Relaxed structures: TeSe2

In a sheet of TeSe2, one Te atom in 12 was replaced by Bi or Po. All runs used one cell of 36 atoms, in which the atoms and the in-plane lattice relaxed.

A sheet of TeSe2, relaxed in HSE06 (doubtful: the cell's symmetry or starting geometry may have kept it from a lower structure):
36
Lattice="0 -15.7166 0 15.3975 7.8583 0 0 0 14.8087" pbc="T T F"
Se 1.799 -13.752 6.513
Se 1.799 -9.823 6.513
Se 6.932 -9.823 6.513
Se 1.799 -5.894 6.513
Se 6.932 -5.894 6.513
Se 12.065 -5.894 6.513
Se 1.799 -1.965 6.513
Se 6.932 -1.965 6.513
Se 12.065 -1.965 6.513
Se 6.932 1.965 6.513
Se 12.065 1.965 6.513
Se 12.065 5.894 6.513
Te 0 -11.787 7.404
Te 5.133 -11.787 7.404
Te 0 -7.858 7.404
Te 5.133 -7.858 7.404
Te 10.265 -7.858 7.404
Te 0 -3.929 7.404
Te 5.133 -3.929 7.404
Te 10.265 -3.929 7.404
Te 0 0 7.404
Te 5.133 0 7.404
Te 10.265 0 7.404
Te 10.265 3.929 7.404
Se 3.333 -13.752 8.296
Se 3.333 -9.823 8.296
Se 8.466 -9.823 8.296
Se 3.333 -5.894 8.296
Se 8.466 -5.894 8.296
Se 13.598 -5.894 8.296
Se 3.333 -1.965 8.296
Se 8.466 -1.965 8.296
Se 13.598 -1.965 8.296
Se 8.466 1.965 8.296
Se 13.598 1.965 8.296
Se 13.598 5.894 8.296

A sheet of TeSe2, relaxed in r2SCAN:
36
Lattice="0 -15.7653 0 15.5373 7.8826 0 0 0 14.8087" pbc="T T F"
Se 1.818 -13.795 6.509
Se 1.818 -9.853 6.509
Se 6.997 -9.853 6.509
Se 1.818 -5.912 6.509
Se 6.997 -5.912 6.509
Se 12.176 -5.912 6.509
Se 1.818 -1.971 6.509
Se 6.997 -1.971 6.509
Se 12.176 -1.971 6.509
Se 6.997 1.971 6.509
Se 12.176 1.971 6.509
Se 12.176 5.912 6.509
Te 0 -11.824 7.404
Te 5.179 -11.824 7.404
Te 0 -7.883 7.404
Te 5.179 -7.883 7.404
Te 10.358 -7.883 7.404
Te 0 -3.941 7.404
Te 5.179 -3.941 7.404
Te 10.358 -3.941 7.404
Te 0 0 7.404
Te 5.179 0 7.404
Te 10.358 0 7.404
Te 10.358 3.941 7.404
Se 3.361 -13.795 8.3
Se 3.361 -9.853 8.3
Se 8.54 -9.853 8.3
Se 3.361 -5.912 8.3
Se 8.54 -5.912 8.3
Se 13.719 -5.912 8.3
Se 3.361 -1.971 8.3
Se 8.54 -1.971 8.3
Se 13.719 -1.971 8.3
Se 8.54 1.971 8.3
Se 13.719 1.971 8.3
Se 13.719 5.912 8.3

Bi substituting for Te in a sheet of TeSe2, 1 in 12, spin-polarized, relaxed in HSE06 (doubtful: the cells may differ in a second way, such as a distortion that only some of them made, so their differences needn't come from the stated change):
36
Lattice="0 -16.3217 0 15.6342 8.1608 0 0 0 14.8087" pbc="T T F"
Se 12.357 -1.919 6.444
Se 12.357 1.919 6.444
Se 1.776 -14.139 6.462
Se 7.012 -10.355 6.518
Se 1.783 -10.164 6.544
Se 1.783 -6.158 6.544
Se 12.446 -6.246 6.465
Se 7.012 -5.967 6.518
Se 1.776 -2.182 6.462
Se 12.446 6.246 6.465
Se 7.018 -2.164 6.568
Se 7.018 2.164 6.568
Te 10.908 -8.161 7.184
Te 10.826 0 7.182
Te 5.466 -12.243 7.308
Te 5.466 -4.078 7.308
Te 0 -12.193 7.404
Te 0 -8.161 7.404
Te 0 -4.129 7.404
Bi 0 0 7.404
Te 10.169 -4.082 7.501
Te 10.169 4.082 7.501
Te 4.808 -8.161 7.626
Te 4.726 0 7.624
Se 8.616 -10.325 8.241
Se 8.616 -5.997 8.241
Se 3.188 -14.406 8.343
Se 13.859 -5.978 8.347
Se 8.622 -2.194 8.29
Se 13.851 -2.003 8.264
Se 3.188 -1.915 8.343
Se 13.851 2.003 8.264
Se 8.622 2.194 8.29
Se 13.859 5.978 8.347
Se 3.277 -10.08 8.365
Se 3.277 -6.242 8.365

Bi substituting for Te in a sheet of TeSe2, 1 in 12, spin-polarized, relaxed in PBEsol:
36
Lattice="0 -15.6728 0 15.3406 7.8364 0 0 0 14.8087" pbc="T T F"
Se 1.754 -13.584 6.321
Se 1.754 -2.089 6.321
Se 1.782 -9.763 6.446
Se 1.782 -5.91 6.446
Se 6.914 -1.988 6.449
Se 6.914 1.988 6.449
Se 6.923 -9.805 6.532
Se 6.923 -5.868 6.532
Se 12.034 -1.957 6.552
Se 12.034 1.957 6.552
Se 12.078 -5.915 6.67
Se 12.078 5.915 6.67
Te 5.075 0 7.28
Te 5.12 -11.752 7.354
Te 0 -11.717 7.404
Te 0 -7.836 7.404
Te 5.099 -7.836 7.411
Te 0 -3.956 7.404
Te 5.12 -3.921 7.354
Bi 0 0 7.404
Te 10.241 0 7.397
Te 10.265 -7.836 7.529
Te 10.221 -3.916 7.455
Te 10.221 3.916 7.455
Se 3.263 -13.751 8.139
Se 3.263 -1.922 8.139
Se 3.306 -9.793 8.257
Se 3.306 -5.88 8.257
Se 8.417 -1.969 8.277
Se 8.417 1.969 8.277
Se 8.427 -9.824 8.36
Se 8.427 -5.849 8.36
Se 13.558 -1.927 8.362
Se 13.558 1.927 8.362
Se 13.586 -5.748 8.488
Se 13.586 5.748 8.488

Bi substituting for Te in a sheet of TeSe2, 1 in 12, spin-polarized, relaxed in r2SCAN (doubtful: the cells may differ in a second way, such as a distortion that only some of them made, so their differences needn't come from the stated change):
36
Lattice="0 -16.1492 0 15.5981 8.0746 0 0 0 14.8087" pbc="T T F"
Se 1.787 -13.996 6.406
Se 1.787 -2.153 6.406
Se 7.015 -10.203 6.524
Se 1.799 -10.056 6.503
Se 12.349 -6.154 6.545
Se 1.799 -6.093 6.503
Se 7.015 -5.946 6.524
Se 7.007 -2.115 6.521
Se 12.279 -1.925 6.491
Se 12.279 1.925 6.491
Se 7.007 2.115 6.521
Se 12.349 6.154 6.545
Te 5.387 -12.109 7.3
Te 10.732 -8.075 7.297
Te 5.387 -4.041 7.3
Te 10.666 0 7.251
Te 0 -12.07 7.404
Te 0 -8.075 7.404
Te 0 -4.079 7.404
Bi 0 0 7.404
Te 10.211 -4.034 7.508
Te 4.866 0 7.511
Te 10.211 4.034 7.508
Te 4.932 -8.075 7.558
Se 3.249 -14.229 8.263
Se 8.591 -10.19 8.288
Se 3.319 -10 8.318
Se 3.319 -6.149 8.318
Se 8.591 -5.959 8.288
Se 8.583 -2.128 8.285
Se 13.799 -1.981 8.306
Se 3.249 -1.92 8.263
Se 13.799 1.981 8.306
Se 8.583 2.128 8.285
Se 13.812 -5.922 8.402
Se 13.812 5.922 8.402

Po substituting for Te in a sheet of TeSe2, 1 in 12, relaxed in HSE06 (doubtful: the cells may differ in a second way, such as a distortion that only some of them made, so their differences needn't come from the stated change):
36
Lattice="0 -16.199 0 15.7568 8.0995 0 0 0 14.8087" pbc="T T F"
Se 12.459 -5.941 6.408
Se 12.454 -2.107 6.41
Se 12.454 2.107 6.41
Se 12.459 5.941 6.408
Se 7.094 -10.006 6.521
Se 7.094 -6.194 6.521
Se 1.814 -14.115 6.568
Se 1.8 -10.114 6.582
Se 1.8 -6.085 6.582
Se 1.814 -2.084 6.568
Se 7.061 -1.905 6.562
Se 7.061 1.905 6.562
Te 10.922 -4.029 7.145
Te 10.922 4.029 7.145
Te 5.547 -8.1 7.282
Te 5.51 0 7.32
Te 0 -12.116 7.404
Te 0 -8.1 7.404
Te 0 -4.083 7.404
Po 0 0 7.404
Te 10.247 -8.1 7.489
Te 10.21 0 7.527
Te 4.835 -12.128 7.664
Te 4.835 -4.071 7.664
Se 8.696 -10.005 8.247
Se 8.696 -6.194 8.247
Se 13.943 -6.016 8.24
Se 13.957 -2.014 8.227
Se 13.957 2.014 8.227
Se 13.943 6.016 8.24
Se 8.663 -1.906 8.288
Se 8.663 1.906 8.288
Se 3.298 -14.04 8.4
Se 3.303 -10.206 8.399
Se 3.303 -5.993 8.399
Se 3.298 -2.159 8.4

Po substituting for Te in a sheet of TeSe2, 1 in 12, relaxed in PBEsol:
36
Lattice="0 -15.613 0 15.4381 7.8065 0 0 0 14.8087" pbc="T T F"
Se 1.825 -13.608 6.482
Se 6.956 -9.752 6.494
Se 1.808 -9.746 6.505
Se 1.808 -5.867 6.505
Se 6.956 -5.861 6.494
Se 12.085 -5.842 6.516
Se 1.825 -2.005 6.482
Se 12.089 -1.951 6.507
Se 6.951 -1.948 6.508
Se 6.951 1.948 6.508
Se 12.089 1.951 6.507
Se 12.085 5.842 6.516
Te 0 -11.681 7.404
Te 5.147 -11.706 7.408
Te 0 -7.807 7.404
Te 5.159 -7.807 7.394
Te 10.287 -7.807 7.415
Te 0 -3.932 7.404
Te 5.147 -3.907 7.408
Te 10.291 -3.9 7.401
Po 0 0 7.404
Te 5.152 0 7.394
Te 10.279 0 7.415
Te 10.291 3.9 7.401
Se 3.353 -13.649 8.293
Se 3.349 -9.758 8.302
Se 8.487 -9.754 8.3
Se 3.349 -5.855 8.302
Se 8.487 -5.859 8.3
Se 13.613 -5.801 8.327
Se 3.353 -1.964 8.293
Se 8.482 -1.945 8.314
Se 13.63 -1.94 8.303
Se 8.482 1.945 8.314
Se 13.63 1.94 8.303
Se 13.613 5.801 8.327

Po substituting for Te in a sheet of TeSe2, 1 in 12, relaxed in r2SCAN:
36
Lattice="0 -15.8026 0 15.5463 7.9013 0 0 0 14.8087" pbc="T T F"
Se 1.839 -13.773 6.488
Se 1.823 -9.868 6.51
Se 7.007 -9.863 6.501
Se 1.823 -5.935 6.51
Se 7.007 -5.94 6.501
Se 12.173 -5.906 6.521
Se 1.839 -2.03 6.488
Se 7.002 -1.967 6.514
Se 12.173 -1.98 6.513
Se 7.002 1.967 6.514
Se 12.173 1.98 6.513
Se 12.173 5.906 6.521
Te 5.177 -11.85 7.412
Te 0 -11.823 7.404
Te 0 -7.901 7.404
Te 5.206 -7.901 7.39
Te 10.35 -7.901 7.419
Te 0 -3.98 7.404
Te 5.177 -3.953 7.412
Te 10.369 -3.949 7.397
Po 0 0 7.404
Te 5.197 0 7.389
Te 10.341 0 7.419
Te 10.369 3.949 7.397
Se 3.373 -13.807 8.288
Se 3.373 -9.881 8.296
Se 8.544 -9.868 8.295
Se 3.373 -5.921 8.296
Se 8.544 -5.934 8.295
Se 13.707 -5.871 8.321
Se 3.373 -1.996 8.288
Se 8.539 -1.962 8.308
Se 13.723 -1.966 8.299
Se 8.539 1.962 8.308
Se 13.723 1.966 8.299
Se 13.707 5.871 8.321
